Relaxed structures: LaYO3

Superlattices of LaYO3 and LuYO3 were built with (0001) interfaces. Each has n planes of La and then n of Lu, and n was varied. Each stands free: its atoms and lattice relaxed, so the two kinds of layer share one in-plane lattice. The two pure crystals are given unstrained, in the same structure.

LaLuY2O6 (P3m1), 1 + 1 superlattice, relaxed in PBE (VASP):
{"group": "P3m1", "cell": {"a": 3.718, "c": 11.856}, "sites": [["La", "1b", "1/3", "2/3", 0.8788], ["Lu", "1b", "1/3", "2/3", 0.3758], ["O", "1a", 0, 0, 0.0112], ["O", "1a", 0, 0, 0.4904], ["O", "1b", "1/3", "2/3", 0.1866], ["O", "1b", "1/3", "2/3", 0.6628], ["O", "1c", "2/3", "1/3", 0.3295], ["O", "1c", "2/3", "1/3", 0.8119], ["Y", "1c", "2/3", "1/3", 0.1381], ["Y", "1c", "2/3", "1/3", 0.615]]}

LaLuY2O6 (P3m1), 2 + 2 superlattice, relaxed in PBE (VASP):
{"group": "P3m1", "cell": {"a": 3.717, "c": 23.72}, "sites": [["La", "1b", "1/3", "2/3", 0.6836], ["La", "1b", "1/3", "2/3", 0.9451], ["Lu", "1b", "1/3", "2/3", 0.1936], ["Lu", "1b", "1/3", "2/3", 0.4322], ["O", "1a", 0, 0, 0.0113], ["O", "1a", 0, 0, 0.2511], ["O", "1a", 0, 0, 0.4895], ["O", "1a", 0, 0, 0.7497], ["O", "1b", "1/3", "2/3", 0.099], ["O", "1b", "1/3", "2/3", 0.3376], ["O", "1b", "1/3", "2/3", 0.5756], ["O", "1b", "1/3", "2/3", 0.8372], ["O", "1c", "2/3", "1/3", 0.1704], ["O", "1c", "2/3", "1/3", 0.409], ["O", "1c", "2/3", "1/3", 0.6502], ["O", "1c", "2/3", "1/3", 0.9117], ["Y", "1c", "2/3", "1/3", 0.0748], ["Y", "1c", "2/3", "1/3", 0.3133], ["Y", "1c", "2/3", "1/3", 0.5517], ["Y", "1c", "2/3", "1/3", 0.8133]]}
